Crystal record: Li6AsBi (P-6m2)

Li6AsBi was derived from Li6AsSb (P-6m2) by replacing Sb by Bi.

Structure relaxed by HSE06 in the program VASP. Relaxed separately: r2SCAN (VASP), the machine-learned potential PET-OMat-S and the hybrid HSE12s (VASP).

Computing times, on virtual CPUs of a shared AMD EPYC server
Method | k-points | One run
HSE06 (VASP) | 6×6×3 | 4.8 min on 16 CPUs
r2SCAN (VASP) | 6×6×3 | 91 s on 1 CPU
HSE12s (VASP) | 4×4×2 | 2.6 min on 4 CPUs
PET-OMat-S | n/a | under 1 s on 1 CPU
One run is the wall time to compute the 8-atom cell from scratch, at fixed geometry with those k-points, plus any analysis of its bands, orbitals and charges, which differs between methods. Semilocal runs correct the energies, forces and stresses of HSE12s (VASP) for a coarse k-mesh, and a single run's time leaves them out.

Spin-orbit coupling is left out of the properties listed below, though the crystal holds Bi. HSE12s is a refit of the screened hybrid HSE06, with more exact exchange of half the range.

The crystal is hexagonal (P-6m2). Its primitive cell in POSCAR format:
Li6AsBi
1.0
4.5581 0 0
-2.279 3.9474 0
0 0 8.1083
Li As Bi
6 1 1
Direct
0 0 0
0 0 0.5
0.3333 0.6667 0.3451
0.3333 0.6667 0.6549
0.6667 0.3333 0.1756
0.6667 0.3333 0.8244
0.6667 0.3333 0.5
0.3333 0.6667 0

At 0 K, PBEsol in the program VASP finds it unstable, with imaginary vibration at the zone centre (down to 52i cm⁻¹).

Property | HSE06 | r2SCAN | PET-OMat-S | HSE12s
Band gap (eV) | 0.72 | 0.63 | n/a | 0.65
Formation energy (eV/atom) | −0.693 | −0.724 | −0.596 | n/a
Volume per atom (Å³) | 18.24 | 18.34 | 18.64 | 18.24
Bulk modulus (GPa) | n/a | n/a | 29 | n/a
Harmonic-mean electron mass (m_e) | n/a | 0.289 | n/a | 0.282
Harmonic-mean hole mass (m_e) | n/a | 0.33 | n/a | 0.32

In HSE06 the gap is indirect; the valence edge is mainly Bi p; the conduction edge is mainly Li p. LDA in the program GPAW disagrees on the band gap, giving 0.19 eV. Local-orbital LDA in the program SIESTA disagrees on the band gap, giving 0.20 eV.